Relaxed structures: VSnSe4

In VSnSe4, every Se atom was replaced by S or Te. Each began in the structure of VSnSe4, and the atoms and the lattice relaxed within its symmetry.

VSnS4 (P2/m), held on the lattice of VSnSe4, spin-polarized, relaxed in PBE+D3(BJ):
{"group": "P2/m", "cell": {"a": 5.705, "b": 3.53, "c": 6.671, "beta": 92.3}, "sites": [["S", "2m", 0.2328, 0, 0.359], ["S", "2n", 0.2404, 0.5, 0.8073], ["Sn", "1a", 0, 0, 0], ["V", "1f", 0, 0.5, 0.5]]}
